Crystal record: Ca4Zr4S11O (P1)

This crystal was modelled from CaZrO3 (Pnma) by replacing 91.7% of the O by S in an ordered pattern.

How was it computed?
PBE: plane-wave DFT (VASP), gave the structure
HSE06@PBE: hybrid DFT (GPAW), at the PBE geometry
SevenNet-l3i5: machine-learned potential, relaxed for itself

Computing times, on virtual CPUs of a shared server
Method | k-points | One run
PBE (VASP) | 4×3×4 | not given
HSE06@PBE (GPAW) | 2×2×2 | 4.4 min on 8 CPUs
SevenNet-l3i5 | n/a | 1 s on 1 CPU
One run is the wall time to compute the 20-atom cell from scratch, at fixed geometry with those k-points, plus any analysis of its bands, orbitals and charges, which differs between methods.

The formation energy's elemental references include the S8 molecule.

Where are the atoms?
The crystal is triclinic (P1). Its primitive cell in extended XYZ format, in Å:
20
Lattice="6.9825 0.0003 -0.1088 0.0003 9.6342 0 -0.1054 0.0002 6.4939" pbc="T T T"
S 4.704 4.089 2.149
S 5.612 5.405 5.334
S 1.335 0.591 1.119
S 2.164 9.102 4.399
S 2.025 5.432 4.543
S 1.338 4.213 1.268
S 5.577 9.09 5.069
S 0.119 2.353 3.981
S 3.315 7.283 0.851
S 3.626 2.452 5.714
S 6.608 7.216 2.307
O 5.002 0.538 1.635
Ca 6.386 2.504 0.045
Ca 4.009 7.124 3.574
Ca 2.778 2.137 3.069
Ca 0.602 7.39 6.221
Zr 3.654 0.034 -0.02
Zr 6.57 0.078 2.768
Zr 6.917 4.811 3.151
Zr 3.521 4.87 0.072

What does the calculation predict?
Property | Method and value
Band gap (eV) | PBE gives 1.36, HSE06@PBE gives 2.47
Formation energy (eV/atom) | PBE gives −1.855, SevenNet-l3i5 gives −1.828
Volume per atom (Å³) | PBE gives 21.84, SevenNet-l3i5 gives 21.84
Bulk modulus (GPa) | SevenNet-l3i5 gives 64

In PBE the gap is nearly direct; the valence edge is mainly S p; the conduction edge is mainly Zr d.

What is known of its stability?
At 0 K, SevenNet-l3i5 finds no imaginary vibration in a supercell of 80 atoms. Its PBE energy of mixing from CaZrO3 and CaZrS3 in the Pnma structure is +34 meV/atom.